GaSbSSe3 (P1)

GaSbSSe3 was built from GaPSSe3 (P1) by replacing P by Sb.

Method
We optimised the atoms and lattice with plane-wave r2SCAN in our DFT code. We then ran the hybrid HSE06 (our DFT code) on the result. For comparison we relaxed it with PBEsol (our DFT code).

Computing times, on virtual CPUs of a shared AMD EPYC server
Method | k-points | One run
r2SCAN (our DFT code) | 5×5×6 | 1.8 min on 1 CPU
PBEsol (our DFT code) | 5×5×6 | 86 s on 1 CPU
r2SCAN+D3(BJ)-ATM (our DFT code) | 5×5×6 | 64 s on 1 CPU
DSH (VASP) | 3×3×3 | not given
HSE06 (our DFT code) | 3×3×3 | 55 s on 1 CPU
One run is the wall time to compute the 6-atom cell from scratch, at fixed geometry with those k-points, plus any analysis of its bands, orbitals and charges, which differs between methods. One run of DSH (VASP) leaves out the run for its permittivity.

Spin-orbit coupling is left out of the properties listed below, though the crystal holds Sb. The formation energy's elemental references include the S8 molecule.

Structure
The crystal is triclinic (P1). Its primitive cell in JSON:
{"lattice_angstrom": [[-5.9067, -0.0165, 0.0032], [0.0124, 5.9977, -0.0035], [2.8543, -2.9887, -4.9744]], "species": ["Sb", "S", "Ga", "Se", "Se", "Se"], "fractional": [[0.2431, 0.7497, 0.5032], [0.12, 0.6501, 0.7607], [0.9991, 0.9975, 0.9981], [0.3681, 0.3654, 0.2405], [0.6305, 0.1308, 0.7692], [0.8633, 0.8707, 0.2381]]}

Stability
At 0 K, r2SCAN finds no imaginary vibration at the zone centre.

Properties
Property | r2SCAN | HSE06 | PBEsol
Band gap (eV) | 1.56 | 2.13 | 0.82
Formation energy (eV/atom) | −0.349 | n/a | −0.221
Volume per atom (Å³) | 29.37 | n/a | 27.16
Mean static permittivity | 9.7 | n/a | n/a
Bulk modulus (GPa) | n/a | n/a | 16
Harmonic-mean electron mass (m_e) | 0.769 | n/a | 0.521

In r2SCAN the gap is indirect; the valence edge is mainly Se p; the conduction edge is mainly Se p and Sb s. PBEsol in the program VASP has no result, as its relaxation didn't settle in 14 steps. PBEsol in the program Quantum ESPRESSO has no result, as its relaxation didn't settle in 14 steps.